Relaxed structures: TaSe2

In a sheet of TaSe2, every Ta atom was replaced by Ti or Ge. Each began in the structure of TaSe2, and the atoms and the in-plane lattice relaxed within its symmetry.

A sheet of TiSe2, held on the lattice of TaSe2, relaxed in PBEsol (VASP):
3
Lattice="3.4382 0 0 -1.7191 2.9775 0 0 0 16.3416" pbc="T T F"
Se 1.719 0.993 6.603
Ti 0 0 8.171
Se 0 1.985 9.739
